Computed properties of Ca2Cu2PAs (P-6m2)

The starting structure is a calculated one from the Open Quantum Materials Database.

The geometry is from r2SCAN (VASP, 520 eV cutoff) under symmetry constraints. Single-point runs followed with the hybrid HSE06 (VASP). Values from PBEsol (GPAW) and the machine-learned potential PET-MAD-S 1.6 follow a separate relaxation.

Computing times, on virtual CPUs of a shared Intel Xeon server
Method | k-points | One run
r2SCAN (VASP) | 12×12×5 | not given
PBEsol (GPAW) | 12×12×5 | 2.3 min on 2 CPUs
OFR2 (VASP) | 12×12×5 | not given
rSCAN (GPAW) | 12×12×5 | 3.5 min on 4 CPUs
HSE06 (VASP) | 10×10×4 | not given
PET-MAD-S 1.6 | n/a | under 1 s on 1 CPU
One run is the wall time to compute the 6-atom cell from scratch, at fixed geometry with those k-points, plus any analysis of its bands, orbitals and charges, which differs between methods. HSE06 (VASP) takes its exact exchange from every second k-point along each axis.

The formation energy's elemental references include orthorhombic P. Optical values are for the mean permittivity over polarisations, from direct transitions, broadened by 0.1 eV or more, and lack excitons, local fields and phonons. They have a k-mesh of their own (20×20×8), which can leave them a few per cent off. The onset of absorption is not the band gap. In tests on known crystals, it was typically 23% too low in PBEsol and 8% too low in r2SCAN. In tests on known crystals, the index and extinction at 193 nm were typically 0.1 off, and at times 0.6. A method whose gap is too narrow can find absorption in a crystal that is really transparent at that wavelength. The density of states is a broadened average over interpolated bands, and can be 20% or more from the value at the Fermi level itself.

The crystal is hexagonal, P-6m2 (No. 187), with a = 4.091 Å, c = 7.927 Å. Its sites are P 1e (2/3, 1/3, 0); Ca 2g (0, 0, 0.246); Cu 1c (1/3, 2/3, 0), 1f (2/3, 1/3, 1/2); As 1d (1/3, 2/3, 1/2).

At 0 K, PET-MAD-S 1.6 finds no imaginary vibration in a supercell of 24 atoms.

Property | Method and value
Band gap (eV) | r2SCAN gives 0.04, HSE06 gives 0.50, PBEsol gives 0.00
Formation energy (eV/atom) | r2SCAN gives −0.963, PBEsol gives −0.851, PET-MAD-S 1.6 gives −0.974
Volume per atom (Å³) | r2SCAN gives 19.15, PBEsol gives 18.73, PET-MAD-S 1.6 gives 19.07
Onset of strong absorption (10 per μm), in eV | r2SCAN gives 1.88
Reflectance at 589 nm (%) | r2SCAN gives 48.3, PBEsol gives 50.4
Refractive index at 589 nm | r2SCAN gives 5.05, PBEsol gives 4.47
Extinction coefficient at 193 nm | r2SCAN gives 1.64, PBEsol gives 2.00
Bulk modulus (GPa) | PET-MAD-S 1.6 gives 69
Density of states at E_F (states/eV per atom) | PBEsol gives 0.15